Mg3CdH6F2 (Amm2)

This crystal was built from Mg3CdF8 (Cmmm; itself made from MgF2 by substitution) by replacing 75% of the F by H in an ordered pattern.

How was it computed?
VASP relaxed the cell in PBEsol, with PBE PAW potentials (H, F, Mg, Cd), a 520 eV cutoff, Gaussian smearing of 0.02 eV. That geometry also served for the hybrid HSE06@PBE (GPAW). A copy was also relaxed with the machine-learned potential SevenNet-0.

Computing times, on virtual CPUs of a shared server
Method | k-points | One run
PBEsol (VASP) | 5×5×4 | not given
GLLB-SC (GPAW) | 5×5×4 | 1.6 min on 2 CPUs
HSE06@PBE (GPAW) | 3×3×2 | 91 s on 2 CPUs
SevenNet-0 | n/a | under 1 s on 1 CPU
One run is the wall time to compute the 12-atom cell from scratch, at fixed geometry with those k-points, plus any analysis of its bands, orbitals and charges, which differs between methods.

The HSE06@PBE k-mesh misses a band edge, which was reached by a step of 0.10 eV along the PBEsol bands.

Where are the atoms?
data_Mg3CdH6F2
_symmetry_space_group_name_H-M 'Amm2'
_symmetry_Int_Tables_number 38
_cell_length_a 6.031
_cell_length_b 6.466
_cell_length_c 6.678
_cell_angle_alpha 90
_cell_angle_beta 90
_cell_angle_gamma 90
loop_
_atom_site_label
_atom_site_fract_x
_atom_site_fract_y
_atom_site_fract_z
F1 0 0 0.2983
H1 0.2483 0.3028 0.4919
H2 0 0 0.6956
H3 0.5 0 0.3155
F2 0.5 0 0.68
Mg1 0.2454 0 0.5035
Mg2 0 0 0.9952
Cd1 0.5 0 0.0407

What does the calculation predict?
Band gap (eV): PBEsol gives 2.58, HSE06@PBE gives 3.92
Formation energy (eV/atom): PBEsol gives −0.868, SevenNet-0 gives −0.802
Volume per atom (Å³): PBEsol gives 10.85, SevenNet-0 gives 11.38
Bulk modulus (GPa): SevenNet-0 gives 37

In PBEsol the gap is indirect; the valence edge is mainly H s; the conduction edge is mainly Cd s and Mg s. GLLB-SC in the program GPAW disagrees on the band gap, giving 5.30 eV.

What is known of its stability?
At 0 K, SevenNet-0 finds no imaginary vibration in a supercell of 48 atoms. Its PBEsol energy of mixing from Mg3CdF8 and Mg3CdH8 in the Cmmm structure is −10 meV/atom.